Relaxed structures: In2Ga3AlN6

The amount of Ge in In2Ga3AlN6 was varied, by putting it in place of one N atom (site 5 of 6) in cells of 48 and 12 atoms. In each cell the atoms and the lattice relaxed.

Ge substituting for N (site 5 of 6) in In2Ga3AlN6 (P3m1), 4.17% Ge, spin-polarized, relaxed in PBEsol:
{"group": "P3m1", "cell": {"a": 6.615, "c": 16.444}, "sites": [["Al", "1a", 0, 0, 0.644], ["Al", "3d", 0.0009, 0.5004, 0.6655], ["Ga", "1a", 0, 0, 0.1673], ["Ga", "1b", "1/3", "2/3", 0.5102], ["Ga", "1c", "2/3", "1/3", 0.8241], ["Ga", "3d", 0.1853, 0.3705, 0.8333], ["Ga", "3d", 0.3399, 0.1699, 0.5062], ["Ga", "3d", 0.5014, 0.0027, 0.1694], ["Ge", "1a", 0, 0, 0.7824], ["In", "1b", "1/3", "2/3", 0.0107], ["In", "1c", "2/3", "1/3", 0.3368], ["In", "3d", 0.1666, 0.3332, 0.3384], ["In", "3d", 0.335, 0.1675, 0.9965], ["N", "1a", 0, 0, 0.2849], ["N", "1b", "1/3", "2/3", 0.1385], ["N", "1b", "1/3", "2/3", 0.631], ["N", "1c", "2/3", "1/3", 0.4668], ["N", "1c", "2/3", "1/3", 0.9412], ["N", "3d", 0.0001, 0.5001, 0.286], ["N", "3d", 0.1669, 0.3339, 0.4709], ["N", "3d", 0.1736, 0.3473, 0.9497], ["N", "3d", 0.3342, 0.1671, 0.1297], ["N", "3d", 0.3418, 0.1709, 0.6249], ["N", "3d", 0.5001, 0.0002, 0.7836]]}

Ge substituting for N (site 5 of 6) in In2Ga3AlN6 (P3m1), 16.7% Ge, relaxed in PBEsol:
12
Lattice="3.3351 0 0 -1.6675 2.8883 0 0 0 17.6016" pbc="T T T"
In 0 0 0.344
N 0 0 2.501
Ga 0 1.926 3.105
N 0 1.926 5.029
In 1.668 0.963 5.868
N 1.668 0.963 8.058
Ga 0 0 8.629
N 0 0 10.628
Al 0 1.926 11.135
Ge 0 1.926 13.675
Ga 1.668 0.963 15.178
N 1.668 0.963 17.06
